Relaxed structures: Pd

Films of Pd with (111) faces were cut to different thicknesses. Each has the bulk's composition, and bare surfaces. The in-plane lattice was held at the bulk's, and all atoms relaxed.

The (111) surface of Pd (Fm-3m), 4.5 Å film, relaxed in PBE (CP2K):
2
Lattice="2.7963 0 0 -1.3982 2.4217 0 0 0 15.2362" pbc="T T F"
Pd 0 1.614 6.473
Pd 1.398 0.807 8.763

The (111) surface of Pd (Fm-3m), 8.9 Å film, relaxed in PBE (CP2K):
4
Lattice="2.7963 0 0 -1.3982 2.4217 0 0 0 19.7086" pbc="T T F"
Pd 0 1.614 6.437
Pd 1.398 0.807 8.721
Pd 0 0 10.988
Pd 0 1.614 13.272

The (111) surface of Pd (Fm-3m), 17.9 Å film, relaxed in PBE (CP2K):
8
Lattice="2.7963 0 0 -1.3982 2.4217 0 0 0 28.6533" pbc="T T F"
Pd 0 1.614 6.346
Pd 1.398 0.807 8.634
Pd 0 0 10.908
Pd 0 1.614 13.188
Pd 1.398 0.807 15.465
Pd 0 0 17.746
Pd 0 1.614 20.019
Pd 1.398 0.807 22.307
